Relaxed structures: TaTe4

Films of TaTe4 with (100) faces were cut to different thicknesses. Each has the bulk's composition, and bare surfaces. The in-plane lattice was held at the bulk's, and all atoms relaxed.

The (100) surface of TaTe4 (P4/mcc), 6.6 Å film, relaxed in r2SCAN (VASP):
10
Lattice="6.6175 0 0 0 6.9173 0 0 0 17.2629" pbc="T T F"
Te 0.619 0 6.469
Te 5.998 3.459 6.469
Te 4.55 0 7.523
Te 2.068 3.459 7.523
Ta 0 1.729 8.631
Ta 0 5.188 8.631
Te 2.068 0 9.74
Te 4.55 3.459 9.74
Te 5.998 0 10.794
Te 0.619 3.459 10.794

The (100) surface of TaTe4 (P4/mcc), 6.6 Å film, relaxed in PBE (GPAW):
10
Lattice="6.6141 0 0 0 6.9121 0 0 0 17.2629" pbc="T T F"
Te 0.68 0 6.455
Te 5.934 3.456 6.455
Te 4.506 0 7.562
Te 2.108 3.456 7.562
Ta 0 1.728 8.631
Ta 0 5.184 8.631
Te 2.108 0 9.701
Te 4.506 3.456 9.701
Te 5.934 0 10.808
Te 0.68 3.456 10.808

The (100) surface of TaTe4 (P4/mcc), 13.3 Å film, relaxed in r2SCAN (VASP):
20
Lattice="6.6175 0 0 0 6.9173 0 0 0 23.8985" pbc="T T F"
Te 0.655 0 6.6
Te 5.962 3.459 6.6
Te 4.542 0 7.678
Te 2.076 3.459 7.678
Ta 0 1.729 8.771
Ta 0 5.188 8.771
Te 2.172 0 9.638
Te 4.445 3.459 9.638
Te 5.635 0 10.879
Te 0.983 3.459 10.879
Te 0.983 0 13.02
Te 5.635 3.459 13.02
Te 4.445 0 14.26
Te 2.172 3.459 14.26
Ta 0 1.729 15.128
Ta 0 5.188 15.128
Te 2.076 0 16.22
Te 4.542 3.459 16.22
Te 5.962 0 17.298
Te 0.655 3.459 17.298

The (100) surface of TaTe4 (P4/mcc), 13.3 Å film, relaxed in PBE (GPAW):
20
Lattice="6.6141 0 0 0 6.9121 0 0 0 23.8985" pbc="T T F"
Te 0.629 0 6.513
Te 5.986 3.456 6.513
Te 4.489 0 7.672
Te 2.125 3.456 7.672
Ta 0 1.728 8.708
Ta 0 5.184 8.708
Te 2.155 0 9.652
Te 4.459 3.456 9.652
Te 5.642 0 10.833
Te 0.972 3.456 10.833
Te 0.972 0 13.065
Te 5.642 3.456 13.065
Te 4.459 0 14.247
Te 2.155 3.456 14.247
Ta 0 1.728 15.19
Ta 0 5.184 15.19
Te 2.125 0 16.227
Te 4.489 3.456 16.227
Te 5.986 0 17.385
Te 0.629 3.456 17.385

The (100) surface of TaTe4 (P4/mcc), 19.9 Å film, relaxed in r2SCAN (VASP):
30
Lattice="6.6175 0 0 0 6.9173 0 0 0 30.534" pbc="T T F"
Te 0.608 0 6.574
Te 6.01 3.459 6.574
Te 4.53 0 7.681
Te 2.088 3.459 7.681
Ta 0 1.729 8.758
Ta 0 5.188 8.758
Te 2.152 0 9.661
Te 4.465 3.459 9.661
Te 5.608 0 10.849
Te 1.01 3.459 10.849
Te 0.894 0 13.105
Te 5.724 3.459 13.105
Te 4.495 0 14.355
Te 2.123 3.459 14.355
Ta 0 1.729 15.267
Ta 0 5.188 15.267
Te 2.123 0 16.179
Te 4.495 3.459 16.179
Te 5.724 0 17.429
Te 0.894 3.459 17.429
Te 1.01 0 19.685
Te 5.608 3.459 19.685
Te 4.465 0 20.873
Te 2.152 3.459 20.873
Ta 0 1.729 21.776
Ta 0 5.188 21.776
Te 2.088 0 22.854
Te 4.53 3.459 22.854
Te 6.01 0 23.96
Te 0.608 3.459 23.96

The (100) surface of TaTe4 (P4/mcc), 19.9 Å film, relaxed in PBE (GPAW):
30
Lattice="6.6141 0 0 0 6.9121 0 0 0 30.534" pbc="T T F"
Te 0.62 0 6.548
Te 5.994 3.456 6.548
Te 4.514 0 7.679
Te 2.1 3.456 7.679
Ta 0 1.728 8.742
Ta 0 5.184 8.742
Te 2.15 0 9.664
Te 4.464 3.456 9.664
Te 5.598 0 10.838
Te 1.016 3.456 10.838
Te 0.9 0 13.107
Te 5.714 3.456 13.107
Te 4.491 0 14.348
Te 2.123 3.456 14.348
Ta 0 1.728 15.267
Ta 0 5.184 15.267
Te 2.123 0 16.186
Te 4.491 3.456 16.186
Te 5.714 0 17.427
Te 0.9 3.456 17.427
Te 1.016 0 19.696
Te 5.598 3.456 19.696
Te 4.464 0 20.87
Te 2.15 3.456 20.87
Ta 0 1.728 21.792
Ta 0 5.184 21.792
Te 2.1 0 22.855
Te 4.514 3.456 22.855
Te 5.994 0 23.986
Te 0.62 3.456 23.986
